Relaxed structures: AgAlTe2

One point defect at a time was put into AgAlTe2: Te-on-Ag antisite; Te vacancy; Li interstitial. The perfect cell has 28 atoms. Its lattice was held, and the atoms relaxed.

AgAlTe2 (R-3m), relaxed in PBEsol (ABINIT):
{"group": "R-3m", "cell": {"a": 4.041, "c": 20.259}, "sites": [["Ag", "3a", 0, 0, 0], ["Al", "3b", 0, 0, 0.5], ["Te", "6c", 0, 0, 0.2449]]}

A neutral Te-on-Ag antisite in AgAlTe2 (R-3m), 28-atom cell, relaxed in PBEsol (ABINIT):
{"group": "R-3", "cell": {"a": 10.691, "c": 20.259}, "sites": [["Ag", "18f", 0.0414, 0.8067, 0.6661], ["Al", "3b", 0, 0, 0.5], ["Al", "18f", 0.0578, 0.8195, 0.165], ["Te", "3a", 0, 0, 0], ["Te", "6c", 0, 0, 0.2454], ["Te", "18f", 0.0443, 0.8082, 0.4217], ["Te", "18f", 0.0535, 0.8047, 0.9102]]}

A neutral Te vacancy in AgAlTe2 (R-3m), 28-atom cell, relaxed in PBEsol (ABINIT):
27
Lattice="-2.0204 5.8324 -6.7531 4.0408 4.6659 6.7531 6.0612 -1.1665 -6.7531" pbc="T T T"
Ag 4.054 4.671 -13.255
Ag 3.922 3.166 -8.274
Ag 5.281 5.476 -8.328
Ag 2.723 5.441 -7.265
Te 2.033 3.506 -4.893
Te 6.055 3.547 -4.887
Te 3.966 6.974 -4.882
Te 4.078 -0.029 -4.689
Te -0.049 7.018 -4.692
Te 8.083 7.026 -4.709
Al 6.034 1.354 -3.319
Al 0.093 4.576 -3.31
Al 4.022 4.656 -3.297
Al 5.891 8.144 -3.307
Al 2.011 1.218 -3.237
Al 8.01 4.597 -3.25
Al 2.088 8.153 -3.213
Te -0.024 2.287 -1.578
Te 4.044 2.334 -1.598
Te 2.049 5.81 -1.59
Te 6.004 5.793 -1.582
Te 4.08 9.379 -1.563
Te 8.128 2.35 -1.528
Ag 2.007 3.468 0.161
Ag 6.088 3.52 0.191
Ag 3.986 7.008 0.179
Te 4.039 4.653 1.99

A neutral Li interstitial in AgAlTe2 (R-3m), 28-atom cell, relaxed in PBEsol (ABINIT):
{"group": "R3", "cell": {"a": 10.691, "c": 20.259}, "sites": [["Ag", "3a", 0, 0, 0.7137], ["Ag", "9b", 0.0488, 0.8108, 0.381], ["Ag", "9b", 0.1311, 0.4078, 0.7133], ["Al", "3a", 0, 0, 0.2207], ["Al", "9b", 0.0499, 0.8098, 0.8822], ["Al", "9b", 0.1401, 0.4313, 0.2137], ["Li", "3a", 0, 0, 0.0862], ["Te", "3a", 0, 0, 0.4688], ["Te", "3a", 0, 0, 0.958], ["Te", "9b", 0.0429, 0.8071, 0.6248], ["Te", "9b", 0.05, 0.8039, 0.1358], ["Te", "9b", 0.1407, 0.4282, 0.9592], ["Te", "9b", 0.1462, 0.4313, 0.4712]]}
